Relaxed structures: CaPt3PdB

The amount of Sr in CaPt3PdB was varied, by putting it in place of one Ca atom (18-fold site) in cells of 36 and 24 atoms. In each cell the atoms and the lattice relaxed.

CaPt3PdB (P6/mmm), relaxed in vdW-DF3-opt1 (Quantum ESPRESSO):
{"group": "P6/mmm", "cell": {"a": 5.427, "c": 7.562}, "sites": [["B", "2d", "1/3", "2/3", 0.5], ["Ca", "1a", 0, 0, 0], ["Ca", "1b", 0, 0, 0.5], ["Pd", "2c", "1/3", "2/3", 0], ["Pt", "6i", 0, 0.5, 0.3003]]}

CaPt3PdB (P6/mmm), relaxed in HISS (our DFT code):
{"group": "P6/mmm", "cell": {"a": 5.433, "c": 7.574}, "sites": [["B", "2d", "1/3", "2/3", 0.5], ["Ca", "1a", 0, 0, 0], ["Ca", "1b", 0, 0, 0.5], ["Pd", "2c", "1/3", "2/3", 0], ["Pt", "6i", 0, 0.5, 0.3042]]}

Sr substituting for Ca (18-fold site) in CaPt3PdB (P6/mmm), 16.7% Sr, relaxed in r2SCAN (our DFT code):
{"group": "R-3m", "cell": {"a": 9.458, "c": 22.714}, "sites": [["B", "18f", 0, 0.3337, 0], ["Ca", "3b", 0, 0, 0.5], ["Ca", "6c", 0, 0, 0.169], ["Ca", "6c", 0, 0, 0.3338], ["Pd", "18g", 0, 0.3333, 0.5], ["Pt", "18h", 0.0001, 0.5001, 0.9339], ["Pt", "18h", 0.0034, 0.5017, 0.2668], ["Pt", "18h", 0.0035, 0.5018, 0.3998], ["Sr", "3a", 0, 0, 0]]}

Sr substituting for Ca (18-fold site) in CaPt3PdB (P6/mmm), 16.7% Sr, relaxed in PBEsol (our DFT code):
{"group": "R-3m", "cell": {"a": 9.4, "c": 22.577}, "sites": [["B", "18f", 0, 0.3335, 0], ["Ca", "3b", 0, 0, 0.5], ["Ca", "6c", 0, 0, 0.1687], ["Ca", "6c", 0, 0, 0.3336], ["Pd", "18g", 0, 0.3331, 0.5], ["Pt", "18h", 0.0001, 0.5001, 0.9336], ["Pt", "18h", 0.0031, 0.5015, 0.2665], ["Pt", "18h", 0.0031, 0.5015, 0.4001], ["Sr", "3a", 0, 0, 0]]}

Sr substituting for Ca (18-fold site) in CaPt3PdB (P6/mmm), 16.7% Sr, relaxed in vdW-DF3-opt1 (Quantum ESPRESSO):
{"group": "R-3m", "cell": {"a": 9.422, "c": 22.694}, "sites": [["B", "18f", 0, 0.3335, 0], ["Ca", "3b", 0, 0, 0.5], ["Ca", "6c", 0, 0, 0.1688], ["Ca", "6c", 0, 0, 0.3337], ["Pd", "18g", 0, 0.3331, 0.5], ["Pt", "18h", 0.0001, 0.5001, 0.9336], ["Pt", "18h", 0.0033, 0.5016, 0.2665], ["Pt", "18h", 0.0033, 0.5017, 0.4002], ["Sr", "3a", 0, 0, 0]]}

Sr substituting for Ca (18-fold site) in CaPt3PdB (P6/mmm), 16.7% Sr, relaxed in r2SCAN+SOC (our DFT code):
{"group": "R-3m", "cell": {"a": 9.447, "c": 22.702}, "sites": [["B", "18f", 0, 0.3337, 0], ["Ca", "3b", 0, 0, 0.5], ["Ca", "6c", 0, 0, 0.1689], ["Ca", "6c", 0, 0, 0.3337], ["Pd", "18g", 0, 0.3333, 0.5], ["Pt", "18h", 0.0001, 0.5, 0.9338], ["Pt", "18h", 0.0033, 0.5017, 0.2667], ["Pt", "18h", 0.0035, 0.5018, 0.3999], ["Sr", "3a", 0, 0, 0]]}

Sr substituting for Ca (18-fold site) in CaPt3PdB (P6/mmm), 16.7% Sr, relaxed in HSE06 (our DFT code):
{"group": "R-3m", "cell": {"a": 9.458, "c": 22.735}, "sites": [["B", "18f", 0, 0.3338, 0], ["Ca", "3b", 0, 0, 0.5], ["Ca", "6c", 0, 0, 0.1688], ["Ca", "6c", 0, 0, 0.3337], ["Pd", "18g", 0, 0.3333, 0.5], ["Pt", "18h", 0, 0.5, 0.9345], ["Pt", "18h", 0.0032, 0.5016, 0.2675], ["Pt", "18h", 0.0035, 0.5018, 0.3991], ["Sr", "3a", 0, 0, 0]]}

Sr substituting for Ca (18-fold site) in CaPt3PdB (P6/mmm), 25% Sr, relaxed in r2SCAN (our DFT code):
{"group": "P6/mmm", "cell": {"a": 5.469, "c": 15.148}, "sites": [["B", "2c", "1/3", "2/3", 0], ["B", "2d", "1/3", "2/3", 0.5], ["Ca", "1b", 0, 0, 0.5], ["Ca", "2e", 0, 0, 0.2529], ["Pd", "4h", "1/3", "2/3", 0.2506], ["Pt", "6i", 0, 0.5, 0.1005], ["Pt", "6i", 0, 0.5, 0.4012], ["Sr", "1a", 0, 0, 0]]}

Sr substituting for Ca (18-fold site) in CaPt3PdB (P6/mmm), 25% Sr, relaxed in PBEsol (our DFT code):
{"group": "P6/mmm", "cell": {"a": 5.435, "c": 15.055}, "sites": [["B", "2c", "1/3", "2/3", 0], ["B", "2d", "1/3", "2/3", 0.5], ["Ca", "1b", 0, 0, 0.5], ["Ca", "2e", 0, 0, 0.2529], ["Pd", "4h", "1/3", "2/3", 0.2506], ["Pt", "6i", 0, 0.5, 0.1008], ["Pt", "6i", 0, 0.5, 0.4008], ["Sr", "1a", 0, 0, 0]]}

Sr substituting for Ca (18-fold site) in CaPt3PdB (P6/mmm), 25% Sr, relaxed in vdW-DF3-opt1 (Quantum ESPRESSO):
{"group": "P6/mmm", "cell": {"a": 5.448, "c": 15.135}, "sites": [["B", "2c", "1/3", "2/3", 0], ["B", "2d", "1/3", "2/3", 0.5], ["Ca", "1b", 0, 0, 0.5], ["Ca", "2e", 0, 0, 0.253], ["Pd", "4h", "1/3", "2/3", 0.2506], ["Pt", "6i", 0, 0.5, 0.101], ["Pt", "6i", 0, 0.5, 0.4007], ["Sr", "1a", 0, 0, 0]]}

Sr substituting for Ca (18-fold site) in CaPt3PdB (P6/mmm), 25% Sr, relaxed in r2SCAN+SOC (our DFT code):
{"group": "P6/mmm", "cell": {"a": 5.46, "c": 15.148}, "sites": [["B", "2c", "1/3", "2/3", 0], ["B", "2d", "1/3", "2/3", 0.5], ["Ca", "1b", 0, 0, 0.5], ["Ca", "2e", 0, 0, 0.253], ["Pd", "4h", "1/3", "2/3", 0.2506], ["Pt", "6i", 0, 0.5, 0.1007], ["Pt", "6i", 0, 0.5, 0.401], ["Sr", "1a", 0, 0, 0]]}

Sr substituting for Ca (18-fold site) in CaPt3PdB (P6/mmm), 25% Sr, relaxed in HSE06 (our DFT code):
{"group": "P6/mmm", "cell": {"a": 5.47, "c": 15.152}, "sites": [["B", "2c", "1/3", "2/3", 0], ["B", "2d", "1/3", "2/3", 0.5], ["Ca", "1b", 0, 0, 0.5], ["Ca", "2e", 0, 0, 0.2528], ["Pd", "4h", "1/3", "2/3", 0.2505], ["Pt", "6i", 0, 0.5, 0.0993], ["Pt", "6i", 0, 0.5, 0.4021], ["Sr", "1a", 0, 0, 0]]}

Sr substituting for Ca (18-fold site) in CaPt3PdB (P6/mmm), 25% Sr, relaxed in HISS (our DFT code):
{"group": "P6/mmm", "cell": {"a": 5.458, "c": 15.15}, "sites": [["B", "2c", "1/3", "2/3", 0], ["B", "2d", "1/3", "2/3", 0.5], ["Ca", "1b", 0, 0, 0.5], ["Ca", "2e", 0, 0, 0.2529], ["Pd", "4h", "1/3", "2/3", 0.2505], ["Pt", "6i", 0, 0.5, 0.0988], ["Pt", "6i", 0, 0.5, 0.4026], ["Sr", "1a", 0, 0, 0]]}
